Magnetic moments of Mg3IrFeO6 (R-3c)

The starting structure is that of Ca3CoRhO6 (R-3c), with Co replaced by Fe, Rh replaced by Ir, and Ca replaced by Mg.

Method
VASP relaxed the atoms and the lattice in PBE+U, with PBE PAW potentials (O, Mg, Fe_pv, Ir), a 520 eV cutoff, Gaussian smearing of 0.05 eV, U = 5.3 eV on Fe d and 4×4×4 k-points along the computed cell's own vectors. r2SCAN was run once at that geometry, with no U, from the same starting spins. The spins are collinear and spin–orbit coupling is left out, so no moment has an orbital part. An atom's moment is the part within a sphere round it, so the atoms' moments needn't add up to the cell's. In a test, such moments on V to Ni lay typically 0.2 to 0.4 μB from measured ordered moments. In a test, a search of spin orders like the one below ended with antiparallel spins for three in four known antiferromagnets, and with parallel ones for seven in eight ferromagnets.

Computing times, on virtual CPUs of a shared Intel Xeon server
Method | k-points | Work | Runs | Total CPU time
PBE+U (VASP) | 4×4×4 | 1 cell of 22 atoms, relaxed | 3 | 22 min
r2SCAN (VASP) | 4×4×4 | 1 cell of 22 atoms, fixed geometry | 1 | 24 min
A total includes any relaxation, mostly from another method's geometry, and further runs for band edges, spin states, other properties or references, whose cells and meshes can differ.

A machine-learned potential finds that the relaxed structure, once disturbed, distorts and gains about 42 meV per atom or more. The PBE+U formation energy is against the pure elements, each relaxed by the same method but with no U on Fe. It includes the fitted corrections of Wang et al. (2021) that the Materials Project uses: −0.687 eV for each O and −2.256 eV for each Fe. In a test on known compounds, such values lay typically 0.05 eV per atom from measured enthalpies, and over 0.18 in one case of ten. It doesn't show whether the crystal is stable against other compounds.

Results
Net spin moment of the 22-atom cell: PBE+U gives 10.00 μB, r2SCAN gives 10.00 μB
Formation energy: PBE+U gives −1.951 eV/atom
Volume: PBE+U gives 10.72 Å³ per atom

In PBE+U the state given has parallel spins, and a gap at the computed k-points. Its spins started with sizes of 5 μB on Fe and 1 μB on Ir. The crystal was first relaxed from a start with parallel spins, and one other pattern of signs was then tried at that geometry. The first state is the one given. The other had antiparallel spins that cancel, and lay within 1 meV per atom of Fe of it, above or below. So small a difference leaves the true order open. The relaxation kept the symmetry of the atoms and their starting spins. Any distortions of under 0.02 Å were then averaged out.

Structure
The crystal is trigonal (R-3c). Its 22-atom cell in extended XYZ format, in Å:
22
Lattice="4.2833 2.473 3.7104 -4.2833 2.473 3.7104 0 -4.946 3.7104" pbc="T T T"
O 0.823 1.264 4.126
O -1.507 0.081 4.126
O 0.684 -1.345 4.126
O -2.777 -2.392 5.981
O 3.46 -1.209 5.981
O -0.684 3.601 5.981
O -0.823 -1.264 7.005
O 1.507 -0.081 7.005
O -0.684 1.345 7.005
O 2.777 2.392 5.15
O -3.46 1.209 5.15
O 0.684 -3.601 5.15
Mg 1.564 -2.236 6.493
Mg 1.154 2.473 6.493
Mg -2.719 -0.237 6.493
Mg -1.154 -2.473 4.638
Mg 2.719 0.237 4.638
Mg -1.564 2.236 4.638
Fe 0 0 2.783
Fe 0 0 8.348
Ir 0 0 5.566
Ir 0 0 0

Spin moments in μB, in the same order of atoms:
PBE+U: 0.10 0.10 0.10 0.10 0.10 0.10 0.10 0.10 0.10 0.10 0.10 0.10 0.00 0.00 0.00 0.00 0.00 0.00 4.20 4.20 0.06 0.06
r2SCAN: 0.12 0.12 0.12 0.12 0.12 0.12 0.12 0.12 0.12 0.12 0.12 0.12 0.00 0.00 0.00 0.00 0.00 0.00 4.02 4.02 0.06 0.06